Orthorhombic Mg2Ni4AsP3 from first principles

This crystal was modelled from MgNi2P2 (I4/mmm) by replacing 25% of the P by As in an ordered pattern.

PBEsol: plane-wave DFT, gave the structure
PET-OMat-S: machine-learned potential, relaxed for itself

Computing times, on virtual CPUs of a shared AMD EPYC server
Method | k-points | One run
PBEsol | 10×10×8 | 3.3 min on 1 CPU
r2SCAN | 10×10×8 | 2.9 min on 1 CPU
PET-OMat-S | n/a | under 1 s on 1 CPU
PBEsol+DMFT (w2dynamics) | 8×8×6 | not given
One run is the wall time to compute the 10-atom cell from scratch, at fixed geometry with those k-points, plus any analysis of its bands, orbitals and charges, which differs between methods. DMFT's k-points and times are for primitive cells, which can have fewer atoms, and one run covers its bands and all the iterations of its loop.

The properties listed below are for a state with no moment on Ni. The formation energy's elemental references include orthorhombic P. The density of states is a broadened average over interpolated bands, and can be 20% or more from the value at the Fermi level itself. The k-mesh alone changes the proportions of a cell here by 0.9%, so axial ratios and single lattice constants are uncertain by about that much.

data_Mg2Ni4AsP3
_symmetry_space_group_name_H-M 'Amm2'
_symmetry_Int_Tables_number 38
_cell_length_a 5.659
_cell_length_b 5.352
_cell_length_c 8.988
_cell_angle_alpha 90
_cell_angle_beta 90
_cell_angle_gamma 90
loop_
_atom_site_label
_atom_site_fract_x
_atom_site_fract_y
_atom_site_fract_z
Mg1 0 0 0.9995
Mg2 0.5 0 0.506
As1 0.5 0 0.8769
P1 0 0 0.3781
P2 0 0 0.6199
P3 0.5 0 0.1351
Ni1 0.2336 0.2443 0.2461

At 0 K, PBEsol finds no imaginary vibration at the zone centre, though PET-OMat-S finds it unstable, with imaginary vibration in a supercell of 80 atoms (down to 29i cm⁻¹).

Property | Method and value
Formation energy (eV/atom) | PBEsol gives −0.550, PET-OMat-S gives −0.479
Volume per atom (Å³) | PBEsol gives 13.61, PET-OMat-S gives 14.01
Bulk modulus (GPa) | PBEsol gives 135, PET-OMat-S gives 122
Density of states within 0.4 eV of E_F (states/eV per atom) | PBEsol gives 0.43
Shear modulus (GPa) | PBEsol gives 32, PET-OMat-S gives 28
Debye temperature from elasticity (K) | PBEsol gives 341, PET-OMat-S gives 321

It has no band gap in PBEsol, and the states at the Fermi level are mainly Ni d and P p. Dynamical mean-field theory (PBEsol+DMFT in w2dynamics; U = 8.5 eV and J = 0.93 eV on Ni d; a static U of 2 eV on As p and 2 eV on P p) describes the paramagnet at 600 K. Such results depend on U and J, and some true Mott insulators stay metals. The paramagnet is a Fermi liquid. It has a mass enhancement of 1.2 and no large unscreened d moment.